Relaxed structures: Pb2SSe

In Pb2SSe, one Se atom in 7 was replaced by Cl, Sb or I. All runs used one cell of 28 atoms, in which the atoms and the lattice relaxed.

Cl substituting for Se in Pb2SSe (R-3m), 1 in 7, relaxed in PBE (VASP):
{"group": "R-3", "cell": {"a": 11.458, "c": 21.29}, "sites": [["Cl", "3b", 0, 0, 0.5], ["Pb", "6c", 0, 0, 0.2525], ["Pb", "18f", 0.0465, 0.2361, 0.9195], ["Pb", "18f", 0.0508, 0.2482, 0.4114], ["S", "3a", 0, 0, 0], ["S", "18f", 0.0429, 0.2394, 0.6679], ["Se", "18f", 0.0497, 0.2394, 0.1673]]}

Sb substituting for Se in Pb2SSe (R-3m), 1 in 7, relaxed in PBE (VASP):
{"group": "R-3", "cell": {"a": 11.457, "c": 21.238}, "sites": [["Pb", "6c", 0, 0, 0.2473], ["Pb", "18f", 0.0457, 0.809, 0.9123], ["Pb", "18f", 0.0475, 0.81, 0.4193], ["S", "3b", 0, 0, 0.5], ["S", "18f", 0.0548, 0.8174, 0.1662], ["Sb", "3a", 0, 0, 0], ["Se", "18f", 0.0444, 0.8077, 0.6659]]}

I substituting for Se in Pb2SSe (R-3m), 1 in 7, relaxed in PBE (VASP):
{"group": "R-3", "cell": {"a": 11.531, "c": 21.365}, "sites": [["I", "3b", 0, 0, 0.5], ["Pb", "6c", 0, 0, 0.2545], ["Pb", "18f", 0.0432, 0.2337, 0.9189], ["Pb", "18f", 0.052, 0.2589, 0.4094], ["S", "3a", 0, 0, 0], ["S", "18f", 0.0495, 0.2377, 0.6657], ["Se", "18f", 0.0467, 0.2375, 0.167]]}
